Crystal record: Sn2ZrTiO6 (Fm-3m)

Sn2ZrTiO6 was modelled from Pb2ZrTiO6 (Fm-3m; itself made from PbTiO3 by substitution) by replacing Pb by Sn.

Structure relaxed by r2SCAN in the program VASP. Relaxed separately: PBE (Quantum ESPRESSO), PBE+U (VASP; U = 4.2 eV on Ti d) and the machine-learned potential SevenNet-0.

Computing times, on virtual CPUs of a shared server
Method | k-points | One run
r2SCAN (VASP) | 5×5×5 | not given
r2SCAN (GPAW) | 5×5×5 | 12 min on 8 CPUs
PBE (Quantum ESPRESSO) | 5×5×5 | not given
PBE+U (VASP) | 5×5×5 | not given
rSCAN (VASP) | 5×5×5 | not given
SevenNet-0 | n/a | under 1 s on 1 CPU
One run is the wall time to compute the 10-atom cell from scratch, at fixed geometry with those k-points, plus any analysis of its bands, orbitals and charges, which differs between methods.

A machine-learned potential finds that this structure, once disturbed, distorts and gains at least 96 meV per atom.

The crystal is cubic (Fm-3m). Its primitive cell in fractional coordinates:
a, b, c = 5.701, 5.701, 5.701 Å; α, β, γ = 60°, 60°, 60°
O 0.2577 0.7423 0.2577
O 0.2577 0.2577 0.7423
O 0.7423 0.2577 0.2577
O 0.7423 0.2577 0.7423
O 0.7423 0.7423 0.2577
O 0.2577 0.7423 0.7423
Ti 0.5 0.5 0.5
Zr 0 0 0
Sn 0.25 0.25 0.25
Sn 0.75 0.75 0.75

Zr has 6 O at 2.08 Å; Ti has 6 O at 1.95 Å.

At 0 K, SevenNet-0 finds it unstable, with imaginary vibration at the zone centre (down to 201i cm⁻¹).

Band gap (eV): r2SCAN gives 2.14, PBE gives 1.82, PBE+U gives 1.81
Formation energy (eV/atom): r2SCAN gives −2.460, PBE gives −2.232, SevenNet-0 gives −2.254
Volume per atom (Å³): r2SCAN gives 13.10, PBE gives 13.34, PBE+U gives 13.49, SevenNet-0 gives 13.47
Harmonic-mean electron mass (m_e): r2SCAN gives 0.262, PBE+U gives 0.252
Harmonic-mean hole mass (m_e): r2SCAN gives 0.39, PBE+U gives 0.39

In r2SCAN the gap is direct; the valence edge is mainly O p and Sn s; the conduction edge is mainly Sn p.